Relaxed structures: Ta2N

Films of Ta2N with (10-11) faces were cut to different thicknesses. Each has the bulk's composition, and bare surfaces. The in-plane lattice was held at the bulk's, and all atoms relaxed.

The (10-11) surface of Ta2N (P-31m), 6.7 Å film, relaxed in r2SCAN:
18
Lattice="7.2328 -0.0009 0 -1.9329 4.9227 0 0 0 19.1452" pbc="T T F"
Ta -1.481 4.106 6.728
N 5.521 2.139 7.224
Ta 3.428 2.352 7.278
Ta 0.408 2.128 7.701
N 1.902 3.614 7.789
Ta 5.294 0.245 8.146
N 0.234 0.164 8.539
Ta 2.444 0.007 8.675
Ta 5.331 3.092 9.311
Ta 2.397 2.783 9.834
Ta -0.016 0.946 10.47
N 2.194 0.79 10.606
Ta 4.367 0.707 10.999
N 5.826 2.262 11.356
Ta 0.087 3.748 11.444
Ta 4.301 3.523 11.867
N 2.208 3.736 11.921
Ta 1.976 1.77 12.417

The (10-11) surface of Ta2N (P-31m), 6.7 Å film, relaxed in PBEsol:
18
Lattice="7.2 0 0 -1.9235 4.8989 0 0 0 19.1452" pbc="T T F"
Ta -1.469 4.085 6.739
N 5.509 2.122 7.221
Ta 3.419 2.339 7.284
Ta 0.412 2.115 7.719
N 1.898 3.604 7.79
Ta 5.278 0.241 8.151
N 0.237 0.155 8.542
Ta 2.431 0.009 8.683
Ta 5.313 3.068 9.307
Ta 2.381 2.78 9.838
Ta -0.013 0.94 10.462
N 2.18 0.794 10.603
Ta 4.339 0.709 10.994
N 5.796 2.244 11.356
Ta 0.082 3.733 11.426
Ta 4.275 3.509 11.861
N 2.185 3.726 11.924
Ta 1.963 1.763 12.406

The (10-11) surface of Ta2N (P-31m), 10.0 Å film, relaxed in r2SCAN:
27
Lattice="7.2328 -0.0009 0 -1.9329 4.9227 0 0 0 22.4868" pbc="T T F"
Ta -1.506 4.127 6.688
N 5.49 2.173 7.237
Ta 3.394 2.364 7.254
Ta 0.375 2.124 7.677
N 1.884 3.613 7.791
Ta 5.29 0.242 8.111
N 0.222 0.137 8.493
Ta 2.42 0.01 8.643
Ta 5.311 3.094 9.331
Ta 2.408 2.819 9.851
Ta 0.035 1.005 10.381
N 2.199 0.837 10.653
Ta 4.336 0.712 10.917
N 5.796 2.276 11.243
Ta 0.024 3.84 11.57
N 2.161 3.716 11.834
Ta 4.325 3.548 12.106
Ta 1.952 1.734 12.636
Ta 6.282 1.458 13.156
Ta 1.94 4.543 13.844
N 4.138 4.416 13.994
Ta -0.929 4.311 14.376
N 2.477 0.939 14.696
Ta 3.985 2.429 14.81
Ta 0.966 2.189 15.233
N 6.103 2.379 15.25
Ta 5.866 0.426 15.799

The (10-11) surface of Ta2N (P-31m), 10.0 Å film, relaxed in PBEsol:
27
Lattice="7.2 0 0 -1.9235 4.8989 0 0 0 22.4868" pbc="T T F"
Ta -1.49 4.093 6.712
N 5.485 2.146 7.241
Ta 3.39 2.346 7.268
Ta 0.393 2.11 7.709
N 1.885 3.603 7.795
Ta 5.281 0.237 8.124
N 0.232 0.132 8.508
Ta 2.412 0.006 8.667
Ta 5.298 3.074 9.331
Ta 2.393 2.811 9.862
Ta 0.039 0.994 10.392
N 2.188 0.833 10.655
Ta 4.314 0.718 10.926
N 5.771 2.266 11.243
Ta 0.027 3.814 11.561
N 2.153 3.698 11.832
Ta 4.302 3.538 12.094
Ta 1.948 1.721 12.625
Ta 6.243 1.458 13.156
Ta 1.929 4.526 13.82
N 4.109 4.399 13.979
Ta -0.94 4.295 14.363
N 2.456 0.928 14.692
Ta 3.948 2.422 14.778
Ta 0.951 2.186 15.219
N 6.056 2.385 15.246
Ta 5.831 0.438 15.775

The (10-11) surface of Ta2N (P-31m), 13.4 Å film, relaxed in r2SCAN:
36
Lattice="7.2328 -0.0009 0 -1.9329 4.9227 0 0 0 25.8283" pbc="T T F"
Ta -1.503 4.117 6.687
N 5.496 2.159 7.22
Ta 3.4 2.355 7.255
Ta 0.382 2.117 7.678
N 1.886 3.609 7.784
Ta 5.292 0.231 8.095
N 0.222 0.129 8.494
Ta 2.418 0.005 8.641
Ta 5.325 3.082 9.325
Ta 2.399 2.811 9.84
Ta 0.024 0.972 10.388
N 2.184 0.829 10.66
Ta 4.327 0.712 10.915
N 5.792 2.268 11.24
Ta 0.032 3.807 11.544
N 2.165 3.693 11.808
Ta 4.312 3.562 12.068
Ta 1.97 1.718 12.644
Ta 6.255 1.511 13.185
Ta 1.98 4.59 13.761
N 4.127 4.459 14.021
Ta -0.973 4.346 14.284
N 2.432 0.961 14.589
Ta 3.898 2.517 14.913
N 6.041 2.4 15.169
Ta 0.968 2.258 15.44
Ta 5.826 0.419 15.989
Ta 2.9 0.148 16.504
Ta 5.807 3.224 17.187
N 0.77 3.101 17.334
Ta 2.933 2.999 17.733
N 4.406 4.543 18.044
Ta 0.61 1.114 18.15
Ta 4.825 0.874 18.573
N 2.729 1.071 18.609
Ta 0.562 4.036 19.141

The (10-11) surface of Ta2N (P-31m), 13.4 Å film, relaxed in PBEsol:
36
Lattice="7.2 0 0 -1.9235 4.8989 0 0 0 25.8283" pbc="T T F"
Ta -1.487 4.086 6.718
N 5.49 2.135 7.232
Ta 3.395 2.341 7.273
Ta 0.399 2.105 7.714
N 1.888 3.6 7.799
Ta 5.282 0.229 8.118
N 0.232 0.127 8.514
Ta 2.412 0.005 8.672
Ta 5.309 3.064 9.333
Ta 2.386 2.804 9.859
Ta 0.03 0.969 10.403
N 2.176 0.828 10.669
Ta 4.307 0.718 10.931
N 5.769 2.258 11.248
Ta 0.035 3.789 11.545
N 2.157 3.677 11.814
Ta 4.292 3.547 12.072
Ta 1.963 1.711 12.642
Ta 6.225 1.504 13.187
Ta 1.972 4.567 13.756
N 4.107 4.436 14.014
Ta -0.97 4.325 14.283
N 2.419 0.957 14.58
Ta 3.881 2.497 14.897
N 6.012 2.387 15.159
Ta 0.958 2.246 15.426
Ta 5.802 0.411 15.969
Ta 2.879 0.151 16.496
Ta 5.776 3.21 17.156
N 0.756 3.088 17.315
Ta 2.906 2.986 17.711
N 4.376 4.514 18.03
Ta 0.589 1.11 18.114
Ta 4.793 0.874 18.555
N 2.698 1.08 18.597
Ta 0.552 4.028 19.111
